Bi2Si2O7 (C2/m)

The starting structure is a calculated one, made by putting other elements into a structure from the Materials Project or the Crystallography Open Database and relaxing it with the learned potential PET-OMat.

How was it computed?
We optimised the atoms and lattice with plane-wave HSE06 in our DFT code, keeping the symmetry. For comparison we relaxed it with r2SCAN (our DFT code), the machine-learned potential MACE-MPA-0 and r2SCAN+D3(BJ)-ATM (our DFT code).

Computing times, on virtual CPUs of a shared AMD EPYC server
Method | k-points | One run
HSE06 (our DFT code) | 5×5×6 | 1.7 min on 2 CPUs
HSE06 (VASP) | 3×3×3 | not given
r2SCAN (our DFT code) | 5×5×6 | 66 s on 1 CPU
r2SCAN+D3(BJ)-ATM (our DFT code) | 5×5×6 | 1.8 min on 2 CPUs
HLE17 (VASP) | 5×5×6 | not given
B3PW91 (VASP) | 3×3×3 | not given
MACE-MPA-0 | n/a | under 1 s on 1 CPU
One run is the wall time to compute the 11-atom cell from scratch, at fixed geometry with those k-points, plus any analysis of its bands, orbitals and charges, which differs between methods. Semilocal runs correct the energies, forces and stresses of HSE06 (VASP) for a coarse k-mesh, and a single run's time leaves them out.

Spin-orbit coupling is left out of the properties listed below, though the crystal holds Bi.

Where are the atoms?
The crystal is monoclinic, C2/m (No. 12), with a = 7.068 Å, b = 9.350 Å, c = 4.712 Å, β = 100.3°. Its sites are O 2c (0, 0, 1/2), 4i (0.630, 0, 0.267), 8j (0.248, 0.144, 0.247); Si 4i (0.217, 0, 0.425); Bi 4g (0, 0.309, 0). Si has 4 O at 1.62 to 1.65 Å; Bi has 6 O at 2.28 to 2.47 Å.

What does the calculation predict?
Property | HSE06 | r2SCAN | MACE-MPA-0 | r2SCAN+D3(BJ)-ATM
Band gap (eV) | 3.49 | 2.74 | n/a | 2.77
Formation energy (eV/atom) | −2.103 | −2.240 | −2.277 | −2.274
Volume per atom (Å³) | 13.93 | 13.88 | 14.29 | 13.75
Harmonic-mean electron mass (m_e) | n/a | 0.715 | n/a | 0.702
Harmonic-mean hole mass (m_e) | n/a | 0.93 | n/a | 0.94
Highest TO phonon at Γ (cm⁻¹) | n/a | n/a | 1017 | n/a

In HSE06 the gap is indirect.

What is known of its stability?
At 0 K, PBEsol in our DFT code finds it unstable against strain.